ScBi3Se4TeS (Cm)

This crystal was built from Sb2Se2Te (R-3m) by replacing 50% of the Te by S in an ordered pattern, then replacing Sb by Bi, then replacing 25% of the Bi by Sc in an ordered pattern.

Method
Structure relaxed by r2SCAN+rVV10 in the program VASP. Also run on that structure: the hybrid HSE06 (VASP). Relaxed separately: rev-vdW-DF2 (VASP).

Computing times, on virtual CPUs of a shared Intel Xeon server
Method | k-points | One run
r2SCAN+rVV10 (VASP) | 6×4×6 | 3.6 min on 8 CPUs
rev-vdW-DF2 (VASP) | 6×4×6 | 2.2 min on 6 CPUs
LAK (VASP) | 6×4×6 | 6 min on 4 CPUs
B3LYP (VASP) | 4×2×4 | 8.5 min on 16 CPUs
HSE06 (VASP) | 4×2×4 | 9.7 min on 16 CPUs
One run is the wall time to compute the 10-atom cell from scratch, at fixed geometry with those k-points, plus any analysis of its bands, orbitals and charges, which differs between methods.

Spin-orbit coupling is left out of the properties listed below, though the crystal holds Bi and Te. The formation energy's elemental references include the S8 molecule.

Structure
data_ScBi3Se4TeS
_symmetry_space_group_name_H-M 'Cm'
_symmetry_Int_Tables_number 8
_cell_length_a 19.644
_cell_length_b 4.096
_cell_length_c 7.139
_cell_angle_alpha 90
_cell_angle_beta 96.87
_cell_angle_gamma 90
loop_
_atom_site_label
_atom_site_fract_x
_atom_site_fract_y
_atom_site_fract_z
Se1 0.3158 0 0.1055
Se2 0.8246 0 0.6165
Se3 0.6713 0 0.8675
Se4 0.1724 0 0.4106
Sc1 0.0963 0 0.7164
Bi1 0.6041 0 0.1907
Bi2 0.893 0 0.2983
Bi3 0.4078 0 0.8137
S1 0.0094 0 0.9734
Te1 0.5053 0 0.5073

Properties
Method | Band gap (eV) | Formation energy (eV/atom) | Volume per atom (Å³) | Harmonic-mean electron mass (m_e)
r2SCAN+rVV10 | 1.06 | −0.740 | 28.51 | 0.294
HSE06 | 1.30 | n/a | n/a | n/a
rev-vdW-DF2 | 0.76 | −0.659 | 28.34 | n/a

In r2SCAN+rVV10 the gap is indirect. The hybrid B3LYP in the program VASP disagrees on the band gap, giving 1.71 eV. LMBJ in the program VASP has no result, as it failed a test of convergence.

Stability
Its r2SCAN+rVV10 energy of mixing from Bi4Se4TeS and Sc4Se4TeS in the C2/m structure is +3 meV/atom.